Magnetic moments of Ti4CoGe7 (I-4m2)

The starting structure is that of Ti4AlGe7 (I-4m2), with Al replaced by Co.

Method
VASP relaxed the atoms and the lattice in PBE, with PBE PAW potentials (Ti_pv, Co, Ge_d), a 520 eV cutoff, Gaussian smearing of 0.1 eV and 5×5×5 k-points along the computed cell's own vectors. The spins are collinear and spin–orbit coupling is left out, so no moment has an orbital part. An atom's moment is the part within a sphere round it, so the atoms' moments needn't add up to the cell's. In a test, such moments on V to Ni lay typically 0.2 to 0.4 μB from measured ordered moments. In a test, a search of spin orders like the one below ended with antiparallel spins for three in four known antiferromagnets, and with parallel ones for seven in eight ferromagnets.

Computing times, on virtual CPUs of a shared Intel Xeon server
Method | k-points | Work | Runs | Total CPU time
PBE (VASP) | 5×5×5 | 1 cell of 24 atoms, relaxed | 9 | 11 h
A total includes any relaxation, mostly from another method's geometry, and further runs for band edges, spin states, other properties or references, whose cells and meshes can differ.

The PBE formation energy is against the pure elements, each relaxed by the same method, and has no fitted corrections. In a test on known compounds, such values lay typically 0.05 eV per atom from measured enthalpies, and over 0.18 in one case of ten. It doesn't show whether the crystal is stable against other compounds.

Results
Property | Method and value
Net spin moment of the 24-atom cell | PBE gives 0.00 μB
Formation energy | PBE gives −0.373 eV/atom
Volume | PBE gives 15.77 Å³ per atom

In PBE the state given has antiparallel spins that cancel, and no gap or one of under 0.1 eV. Its spins started with sizes of 2.5 μB on Co. The cell was doubled to hold this order. The crystal was first relaxed from a start with parallel spins, and two other patterns of signs were then tried at that geometry. The lower lay 23 meV per atom of Co below the first state, so it was relaxed in its turn and is the one given. The first had parallel spins, with a net moment of 1.40 μB for this cell. An order that wasn't tried may lie lower. The relaxation kept the symmetry of the atoms and their starting spins. Any distortions of under 0.02 Å were then averaged out.

Structure
The crystal is tetragonal (I-4m2). Its 24-atom cell in fractional coordinates:
a, b, c = 5.203, 5.203, 14.224 Å; α, β, γ = 100.54°, 90°, 90°
Ti 0.5 0.3246 0.6493
Ti 0.75 0.3246 0.1491
Ti 0.75 0.6754 0.8509
Ti 0.5 0.6754 0.3507
Ti 0 0.8246 0.6493
Ti 0.25 0.8246 0.1491
Ti 0.25 0.1754 0.8509
Ti 0 0.1754 0.3507
Co 0.75 0.5 0.5
Co 0.25 0 0.5
Ge 0.5 0.1696 0.3392
Ge 0.25 0.6515 0.8029
Ge 0.25 0.3485 0.1971
Ge 0.5 0.8304 0.6608
Ge 0.5 0 0
Ge 0.25 0.5 0.5
Ge 0 0 0
Ge 0 0.6696 0.3392
Ge 0.75 0.1515 0.8029
Ge 0.75 0.8485 0.1971
Ge 0 0.3304 0.6608
Ge 0 0.5 0
Ge 0.75 0 0.5
Ge 0.5 0.5 0

Spin moments in μB, in the same order of atoms:
PBE: 0.00 −0.02 −0.02 0.00 0.00 0.02 0.02 0.00 1.02 −1.02 0.00 0.00 0.00 0.00 0.00 0.00 0.00 0.00 0.00 0.00 0.00 0.00 0.00 0.00